Relaxed structures: SrPbSn2O6

In SrPbSn2O6, every Pb atom was replaced by Ca or Ge. Each began in the structure of SrPbSn2O6, and the atoms and the lattice relaxed within its symmetry.

SrCaSn2O6 (Imm2), relaxed in HSE06 (VASP):
{"group": "Imm2", "cell": {"a": 5.689, "b": 7.977, "c": 5.682}, "sites": [["Ca", "2a", 0, 0, 0.0215], ["O", "2a", 0, 0, 0.6026], ["O", "2b", 0, 0.5, 0.4186], ["O", "8e", 0.2416, 0.1985, 0.2413], ["Sn", "4d", 0, 0.2499, 0.5007], ["Sr", "2b", 0, 0.5, 0.9906]]}

SrGeSn2O6 (Imm2), relaxed in HSE06 (VASP):
{"group": "Imm2", "cell": {"a": 5.681, "b": 8.06, "c": 5.824}, "sites": [["Ge", "2a", 0, 0, 0.131], ["O", "2a", 0, 0, 0.4857], ["O", "2b", 0, 0.5, 0.413], ["O", "8e", 0.2437, 0.2052, 0.2417], ["Sn", "4d", 0, 0.2608, 0.503], ["Sr", "2b", 0, 0.5, 0.9975]]}

SrGeSn2O6 (Imm2), relaxed in r2SCAN (VASP) (doubtful: this method may have relaxed the cell to another structure than the given one):
{"group": "Imm2", "cell": {"a": 5.646, "b": 7.854, "c": 5.911}, "sites": [["Ge", "2a", 0, 0, 0.0901], ["O", "2a", 0, 0, 0.5521], ["O", "2b", 0, 0.5, 0.406], ["O", "8e", 0.2357, 0.1916, 0.2363], ["Sn", "4d", 0, 0.2556, 0.5039], ["Sr", "2b", 0, 0.5, 0.9989]]}

SrCaSn2O6 (Imm2), held on the lattice of SrPbSn2O6, relaxed in HSE06 (VASP):
{"group": "Imm2", "cell": {"a": 5.738, "b": 8.055, "c": 5.786}, "sites": [["Ca", "2a", 0, 0, 0.023], ["O", "2a", 0, 0, 0.5999], ["O", "2b", 0, 0.5, 0.4191], ["O", "8e", 0.2419, 0.1993, 0.2415], ["Sn", "4d", 0, 0.25, 0.5005], ["Sr", "2b", 0, 0.5, 0.9912]]}

SrCaSn2O6 (Imm2), held on the lattice of SrPbSn2O6, relaxed in r2SCAN (VASP):
{"group": "Imm2", "cell": {"a": 5.747, "b": 8.072, "c": 5.8}, "sites": [["Ca", "2a", 0, 0, 0.0222], ["O", "2a", 0, 0, 0.6006], ["O", "2b", 0, 0.5, 0.4191], ["O", "8e", 0.2417, 0.199, 0.2414], ["Sn", "4d", 0, 0.25, 0.5005], ["Sr", "2b", 0, 0.5, 0.9916]]}
